Relaxed structures: HfTiNbN3

A uniaxial stress strained HfTiNbN3 along [110]. Positive strain is tensile. The atoms and the rest of the lattice relaxed, so that the only stress is the imposed one.

HfTiNbN3 (I4mm), relaxed in PBEsol (GPAW):
{"group": "I4mm", "cell": {"a": 3.097, "c": 13.177}, "sites": [["Hf", "2a", 0, 0, 0.4984], ["N", "2a", 0, 0, 0.3356], ["N", "2a", 0, 0, 0.6668], ["N", "2a", 0, 0, 0.9982], ["Nb", "2a", 0, 0, 0.1752], ["Ti", "2a", 0, 0, 0.8257]]}

HfTiNbN3 (I4mm), -0.5% uniaxial strain along [110], relaxed in PBEsol (GPAW):
{"group": "Fmm2", "cell": {"a": 4.358, "b": 4.384, "c": 13.188}, "sites": [["Hf", "4a", 0, 0, 0.5016], ["N", "4a", 0, 0, 0.0017], ["N", "4a", 0, 0, 0.3333], ["N", "4a", 0, 0, 0.6643], ["Nb", "4a", 0, 0, 0.8247], ["Ti", "4a", 0, 0, 0.1744]]}

HfTiNbN3 (I4mm), +0.5% uniaxial strain along [110], relaxed in PBEsol (GPAW):
{"group": "Fmm2", "cell": {"a": 4.377, "b": 4.402, "c": 13.163}, "sites": [["Hf", "4a", 0, 0, 0.4985], ["N", "4a", 0, 0, 0.3356], ["N", "4a", 0, 0, 0.667], ["N", "4a", 0, 0, 0.9981], ["Nb", "4a", 0, 0, 0.175], ["Ti", "4a", 0, 0, 0.8258]]}

HfTiNbN3 (I4mm), +1% uniaxial strain along [110], relaxed in PBEsol (GPAW):
{"group": "Fmm2", "cell": {"a": 4.373, "b": 4.424, "c": 13.152}, "sites": [["Hf", "4a", 0, 0, 0.4985], ["N", "4a", 0, 0, 0.3355], ["N", "4a", 0, 0, 0.6671], ["N", "4a", 0, 0, 0.9981], ["Nb", "4a", 0, 0, 0.1749], ["Ti", "4a", 0, 0, 0.8259]]}

HfTiNbN3 (I4mm), +1% uniaxial strain along [110], other dimensions held, relaxed in PBEsol (GPAW):
{"group": "Fmm2", "cell": {"a": 4.38, "b": 4.424, "c": 13.176}, "sites": [["Hf", "4a", 0, 0, 0.4984], ["N", "4a", 0, 0, 0.3356], ["N", "4a", 0, 0, 0.6669], ["N", "4a", 0, 0, 0.9982], ["Nb", "4a", 0, 0, 0.1751], ["Ti", "4a", 0, 0, 0.8258]]}
